Relaxed structures: Bi3S4

In Bi3S4, every Bi atom was replaced by Fe or Sb. Each began in the structure of Bi3S4, and the atoms and the lattice relaxed within its symmetry.

Bi3S4 (R-3m), relaxed in rVV10 (our DFT code):
{"group": "R-3m", "cell": {"a": 4.245, "c": 36.504}, "sites": [["Bi", "3a", 0, 0, 0], ["Bi", "6c", 0, 0, 0.4297], ["S", "6c", 0, 0, 0.1318], ["S", "6c", 0, 0, 0.2904]]}

Bi3S4 (R-3m), relaxed in vdW-DF3-opt2 (Quantum ESPRESSO):
{"group": "R-3m", "cell": {"a": 4.198, "c": 35.843}, "sites": [["Bi", "3a", 0, 0, 0], ["Bi", "6c", 0, 0, 0.4291], ["S", "6c", 0, 0, 0.1316], ["S", "6c", 0, 0, 0.2904]]}

Bi3S4 (R-3m), relaxed in optB88-vdW (VASP):
{"group": "R-3m", "cell": {"a": 4.221, "c": 36.354}, "sites": [["Bi", "3a", 0, 0, 0], ["Bi", "6c", 0, 0, 0.4287], ["S", "6c", 0, 0, 0.1308], ["S", "6c", 0, 0, 0.2906]]}

Bi3S4 (R-3m), relaxed in r2SCAN+rVV10 (our DFT code):
{"group": "R-3m", "cell": {"a": 4.192, "c": 36.129}, "sites": [["Bi", "3a", 0, 0, 0], ["Bi", "6c", 0, 0, 0.4281], ["S", "6c", 0, 0, 0.1295], ["S", "6c", 0, 0, 0.2911]]}

Fe3S4 (R-3m), spin-polarized, unstable to distortion according to a learned potential, relaxed in rVV10 (our DFT code) (doubtful):
{"group": "R-3m", "cell": {"a": 3.271, "c": 34.337}, "sites": [["Fe", "3a", 0, 0, 0], ["Fe", "6c", 0, 0, 0.4274], ["S", "6c", 0, 0, 0.1256], ["S", "6c", 0, 0, 0.29]]}

Fe3S4 (R-3m), spin-polarized, unstable to distortion according to a learned potential, relaxed in r2SCAN+rVV10 (our DFT code) (doubtful):
{"group": "R-3m", "cell": {"a": 3.323, "c": 33.415}, "sites": [["Fe", "3a", 0, 0, 0], ["Fe", "6c", 0, 0, 0.4232], ["S", "6c", 0, 0, 0.1237], ["S", "6c", 0, 0, 0.2886]]}

Sb3S4 (R-3m), unstable to distortion according to a learned potential, relaxed in rVV10 (our DFT code):
{"group": "R-3m", "cell": {"a": 4.128, "c": 36.281}, "sites": [["S", "6c", 0, 0, 0.1305], ["S", "6c", 0, 0, 0.2907], ["Sb", "3a", 0, 0, 0], ["Sb", "6c", 0, 0, 0.4288]]}

Sb3S4 (R-3m), unstable to distortion according to a learned potential, relaxed in vdW-DF3-opt2 (Quantum ESPRESSO):
{"group": "R-3m", "cell": {"a": 4.084, "c": 35.344}, "sites": [["S", "6c", 0, 0, 0.1308], ["S", "6c", 0, 0, 0.2904], ["Sb", "3a", 0, 0, 0], ["Sb", "6c", 0, 0, 0.428]]}

Sb3S4 (R-3m), unstable to distortion according to a learned potential, relaxed in optB88-vdW (VASP):
{"group": "R-3m", "cell": {"a": 4.105, "c": 35.986}, "sites": [["S", "6c", 0, 0, 0.1297], ["S", "6c", 0, 0, 0.2909], ["Sb", "3a", 0, 0, 0], ["Sb", "6c", 0, 0, 0.4277]]}

Sb3S4 (R-3m), unstable to distortion according to a learned potential, relaxed in r2SCAN+rVV10 (our DFT code):
{"group": "R-3m", "cell": {"a": 4.067, "c": 35.7}, "sites": [["S", "6c", 0, 0, 0.1283], ["S", "6c", 0, 0, 0.2912], ["Sb", "3a", 0, 0, 0], ["Sb", "6c", 0, 0, 0.4266]]}

Sb3S4 (R-3m), unstable to distortion according to a learned potential, relaxed in LDA (CP2K):
{"group": "R-3m", "cell": {"a": 4.031, "c": 34.189}, "sites": [["S", "6c", 0, 0, 0.1338], ["S", "6c", 0, 0, 0.2893], ["Sb", "3a", 0, 0, 0], ["Sb", "6c", 0, 0, 0.4291]]}

Fe3S4 (R-3m), held on the lattice of Bi3S4, spin-polarized, relaxed in rVV10 (our DFT code):
{"group": "R-3m", "cell": {"a": 4.245, "c": 36.505}, "sites": [["Fe", "3a", 0, 0, 0], ["Fe", "6c", 0, 0, 0.3763], ["S", "6c", 0, 0, 0.0647], ["S", "6c", 0, 0, 0.3123]]}
